Relaxed structures: Ti3AlC2

Biaxial strain was applied to Ti3AlC2 in the (11-20) plane. Positive strain is tensile. The atoms and the rest of the lattice relaxed, so that the only stress is the imposed one.

Ti3AlC2 (P63/mmc), relaxed in TM (VASP):
{"group": "P6_3/mmc", "cell": {"a": 3.063, "c": 18.559}, "sites": [["Al", "2b", 0, 0, 0.25], ["C", "4f", "1/3", "2/3", 0.5692], ["Ti", "2a", 0, 0, 0], ["Ti", "4f", "1/3", "2/3", 0.1278]]}

Ti3AlC2 (P63/mmc), relaxed in vdW-DF-cx (SIESTA):
{"group": "P6_3/mmc", "cell": {"a": 3.063, "c": 18.582}, "sites": [["Al", "2b", 0, 0, 0.25], ["C", "4f", "1/3", "2/3", 0.5691], ["Ti", "2a", 0, 0, 0], ["Ti", "4f", "1/3", "2/3", 0.127]]}

Ti3AlC2 (P63/mmc), -1% biaxial strain in the (11-20) plane, relaxed in r2SCAN (our DFT code):
{"group": "Cmcm", "cell": {"a": 3.082, "b": 5.263, "c": 18.446}, "sites": [["Al", "4c", 0, 0.0029, 0.25], ["C", "8f", 0, 0.3333, 0.0697], ["Ti", "4a", 0, 0, 0], ["Ti", "8f", 0, 0.3328, 0.6278]]}

Ti3AlC2 (P63/mmc), -1% biaxial strain in the (11-20) plane, relaxed in PBEsol (our DFT code):
{"group": "Cmcm", "cell": {"a": 3.064, "b": 5.231, "c": 18.318}, "sites": [["Al", "4c", 0, 0.0033, 0.25], ["C", "8f", 0, 0.3335, 0.0695], ["Ti", "4a", 0, 0, 0], ["Ti", "8f", 0, 0.3324, 0.6276]]}

Ti3AlC2 (P63/mmc), -1% biaxial strain in the (11-20) plane, relaxed in r2SCAN+D3(BJ) (our DFT code):
{"group": "Cmcm", "cell": {"a": 3.067, "b": 5.237, "c": 18.338}, "sites": [["Al", "4c", 0, 0.0031, 0.25], ["C", "8f", 0, 0.3334, 0.0698], ["Ti", "4a", 0, 0, 0], ["Ti", "8f", 0, 0.3327, 0.6283]]}

Ti3AlC2 (P63/mmc), -1% biaxial strain in the (11-20) plane, relaxed in TM (VASP):
{"group": "Cmcm", "cell": {"a": 3.078, "b": 5.254, "c": 18.375}, "sites": [["Al", "4c", 0, 0.0041, 0.25], ["C", "8f", 0, 0.3339, 0.0695], ["Ti", "4a", 0, 0, 0], ["Ti", "8f", 0, 0.3316, 0.6285]]}

Ti3AlC2 (P63/mmc), -1% biaxial strain in the (11-20) plane, relaxed in HSE06 (our DFT code):
{"group": "Cmcm", "cell": {"a": 3.068, "b": 5.24, "c": 18.365}, "sites": [["Al", "4c", 0, 0.0023, 0.25], ["C", "8f", 0, 0.3333, 0.0697], ["Ti", "4a", 0, 0, 0], ["Ti", "8f", 0, 0.3329, 0.6275]]}

Ti3AlC2 (P63/mmc), -2% biaxial strain in the (11-20) plane, relaxed in r2SCAN (our DFT code):
{"group": "Cmcm", "cell": {"a": 3.096, "b": 5.209, "c": 18.259}, "sites": [["Al", "4c", 0, 0.0065, 0.25], ["C", "8f", 0, 0.3334, 0.07], ["Ti", "4a", 0, 0, 0], ["Ti", "8f", 0, 0.3319, 0.6285]]}

Ti3AlC2 (P63/mmc), -2% biaxial strain in the (11-20) plane, relaxed in PBEsol (our DFT code):
{"group": "Cmcm", "cell": {"a": 3.079, "b": 5.178, "c": 18.133}, "sites": [["Al", "4c", 0, 0.0073, 0.25], ["C", "8f", 0, 0.3337, 0.0698], ["Ti", "4a", 0, 0, 0], ["Ti", "8f", 0, 0.3312, 0.6283]]}

Ti3AlC2 (P63/mmc), -2% biaxial strain in the (11-20) plane, relaxed in r2SCAN+D3(BJ) (our DFT code):
{"group": "Cmcm", "cell": {"a": 3.082, "b": 5.184, "c": 18.153}, "sites": [["Al", "4c", 0, 0.0069, 0.25], ["C", "8f", 0, 0.3335, 0.0701], ["Ti", "4a", 0, 0, 0], ["Ti", "8f", 0, 0.3317, 0.629]]}

Ti3AlC2 (P63/mmc), -2% biaxial strain in the (11-20) plane, relaxed in TM (VASP):
{"group": "Cmcm", "cell": {"a": 3.092, "b": 5.2, "c": 18.189}, "sites": [["Al", "4c", 0, 0.0076, 0.25], ["C", "8f", 0, 0.3338, 0.0698], ["Ti", "4a", 0, 0, 0], ["Ti", "8f", 0, 0.3311, 0.6292]]}

Ti3AlC2 (P63/mmc), -2% biaxial strain in the (11-20) plane, relaxed in HSE06 (our DFT code):
{"group": "Cmcm", "cell": {"a": 3.082, "b": 5.187, "c": 18.179}, "sites": [["Al", "4c", 0, 0.0054, 0.25], ["C", "8f", 0, 0.3334, 0.0699], ["Ti", "4a", 0, 0, 0], ["Ti", "8f", 0, 0.3321, 0.6282]]}

Ti3AlC2 (P63/mmc), -3% biaxial strain in the (11-20) plane, relaxed in r2SCAN (our DFT code):
{"group": "Cmcm", "cell": {"a": 3.112, "b": 5.156, "c": 18.073}, "sites": [["Al", "4c", 0, 0.0108, 0.25], ["C", "8f", 0, 0.3337, 0.0702], ["Ti", "4a", 0, 0, 0], ["Ti", "8f", 0, 0.3308, 0.6292]]}

Ti3AlC2 (P63/mmc), -3% biaxial strain in the (11-20) plane, relaxed in PBEsol (our DFT code):
{"group": "Cmcm", "cell": {"a": 3.095, "b": 5.125, "c": 17.948}, "sites": [["Al", "4c", 0, 0.012, 0.25], ["C", "8f", 0, 0.3341, 0.0701], ["Ti", "4a", 0, 0, 0], ["Ti", "8f", 0, 0.3298, 0.629]]}

Ti3AlC2 (P63/mmc), -3% biaxial strain in the (11-20) plane, relaxed in r2SCAN+D3(BJ) (our DFT code):
{"group": "Cmcm", "cell": {"a": 3.097, "b": 5.131, "c": 17.967}, "sites": [["Al", "4c", 0, 0.0115, 0.25], ["C", "8f", 0, 0.3338, 0.0704], ["Ti", "4a", 0, 0, 0], ["Ti", "8f", 0, 0.3305, 0.6297]]}

Ti3AlC2 (P63/mmc), -3% biaxial strain in the (11-20) plane, relaxed in TM (VASP):
{"group": "Cmcm", "cell": {"a": 3.109, "b": 5.147, "c": 18.004}, "sites": [["Al", "4c", 0, 0.0123, 0.25], ["C", "8f", 0, 0.3341, 0.07], ["Ti", "4a", 0, 0, 0], ["Ti", "8f", 0, 0.3297, 0.6297]]}

Ti3AlC2 (P63/mmc), -3% biaxial strain in the (11-20) plane, relaxed in HSE06 (our DFT code):
{"group": "Cmcm", "cell": {"a": 3.097, "b": 5.134, "c": 17.994}, "sites": [["Al", "4c", 0, 0.0093, 0.25], ["C", "8f", 0, 0.3336, 0.0702], ["Ti", "4a", 0, 0, 0], ["Ti", "8f", 0, 0.3311, 0.6289]]}

Ti3AlC2 (P63/mmc), -3% biaxial strain in the (11-20) plane, relaxed in vdW-DF-cx (SIESTA):
{"group": "Cmcm", "cell": {"a": 3.107, "b": 5.146, "c": 18.025}, "sites": [["Al", "4c", 0, 0.012, 0.25], ["C", "8f", 0, 0.3342, 0.0699], ["Ti", "4a", 0, 0, 0], ["Ti", "8f", 0, 0.3297, 0.6291]]}

Ti3AlC2 (P63/mmc), -3% biaxial strain in the (11-20) plane, other dimensions held, relaxed in r2SCAN (our DFT code):
{"group": "Cmcm", "cell": {"a": 3.069, "b": 5.156, "c": 18.073}, "sites": [["Al", "4c", 0, 0.0077, 0.25], ["C", "8f", 0, 0.3337, 0.0702], ["Ti", "4a", 0, 0, 0], ["Ti", "8f", 0, 0.3314, 0.6294]]}

Ti3AlC2 (P63/mmc), -3% biaxial strain in the (11-20) plane, other dimensions held, relaxed in PBEsol (our DFT code):
{"group": "Cmcm", "cell": {"a": 3.05, "b": 5.125, "c": 17.948}, "sites": [["Al", "4c", 0, 0.0084, 0.25], ["C", "8f", 0, 0.3339, 0.07], ["Ti", "4a", 0, 0, 0], ["Ti", "8f", 0, 0.3307, 0.6293]]}

Ti3AlC2 (P63/mmc), -3% biaxial strain in the (11-20) plane, other dimensions held, relaxed in r2SCAN+D3(BJ) (our DFT code):
{"group": "Cmcm", "cell": {"a": 3.054, "b": 5.131, "c": 17.967}, "sites": [["Al", "4c", 0, 0.0081, 0.25], ["C", "8f", 0, 0.3338, 0.0704], ["Ti", "4a", 0, 0, 0], ["Ti", "8f", 0, 0.3312, 0.6299]]}

Ti3AlC2 (P63/mmc), -3% biaxial strain in the (11-20) plane, other dimensions held, relaxed in TM (VASP):
{"group": "Cmcm", "cell": {"a": 3.064, "b": 5.147, "c": 18.004}, "sites": [["Al", "4c", 0, 0.0084, 0.25], ["C", "8f", 0, 0.3338, 0.07], ["Ti", "4a", 0, 0, 0], ["Ti", "8f", 0, 0.331, 0.6301]]}

Ti3AlC2 (P63/mmc), -3% biaxial strain in the (11-20) plane, other dimensions held, relaxed in HSE06 (our DFT code):
{"group": "Cmcm", "cell": {"a": 3.056, "b": 5.134, "c": 17.994}, "sites": [["Al", "4c", 0, 0.0067, 0.25], ["C", "8f", 0, 0.3336, 0.0702], ["Ti", "4a", 0, 0, 0], ["Ti", "8f", 0, 0.3316, 0.6291]]}
